Crystal record: Ga8Se7S (Cm)

The starting structure is that of GaSe (P-6m2), with 1/8 of the Se replaced by S in one ordered arrangement.

Method
We optimised the atoms and lattice with plane-wave PBE+D3(BJ) in our DFT code, keeping the symmetry. We then ran the hybrid HSE06 (our DFT code) on the result. For comparison we relaxed it with the machine-learned potential MACE-MPA-0+D3(BJ).

Computing times, on virtual CPUs of a shared Intel Xeon (Granite Rapids) server
Method | k-points | One run
PBE+D3(BJ) (our DFT code) | 7×4×7 | 4 min on 6 CPUs
r2SCAN+D4 (our DFT code) | 7×4×7 | 4 min on 4 CPUs
HSE06 (our DFT code) | 4×3×4 | 8.2 min on 8 CPUs
MACE-MPA-0+D3(BJ) | n/a | under 1 s on 1 CPU
One run is the wall time to compute the 16-atom cell from scratch, at fixed geometry with those k-points, plus any analysis of its bands, orbitals and charges, which differs between methods.

The formation energy's elemental references include the S8 molecule.

Structure
The crystal is monoclinic (Cm). Its primitive cell in POSCAR format:
Ga8Se7S
1.0
0 -3.7514 0
1.2605 0 -6.3698
14.8804 1.8757 6.2517
S Ga Se
1 8 7
Direct
0.0724 0.4054 0.1448
0.9625 0.9635 0.925
0.5399 0.5348 0.0799
0.2881 0.6211 0.5762
0.2109 0.5436 0.4217
0.4625 0.4608 0.925
0.0398 0.045 0.0795
0.7881 0.122 0.5761
0.7108 0.0451 0.4217
0.4254 0.7581 0.8508
0.6732 0.3406 0.3463
0.8258 0.4927 0.6515
0.5769 0.9103 0.1537
0.9247 0.2582 0.8495
0.1736 0.84 0.3471
0.3255 0.9922 0.651

Stability
At 0 K, MACE-MPA-0+D3(BJ) finds no imaginary vibration in a supercell of 64 atoms.

Properties
Band gap (eV): PBE+D3(BJ) gives 0.88, HSE06 gives 1.73
Formation energy (eV/atom): PBE+D3(BJ) gives −0.580, MACE-MPA-0+D3(BJ) gives −0.616
Volume per atom (Å³): PBE+D3(BJ) gives 24.07, MACE-MPA-0+D3(BJ) gives 24.24
Bulk modulus (GPa): MACE-MPA-0+D3(BJ) gives 36

In PBE+D3(BJ) the gap is direct; the valence edge is mainly Se p. Local-orbital PBE+D3(BJ) in the program CP2K has no result, as it failed a test of convergence.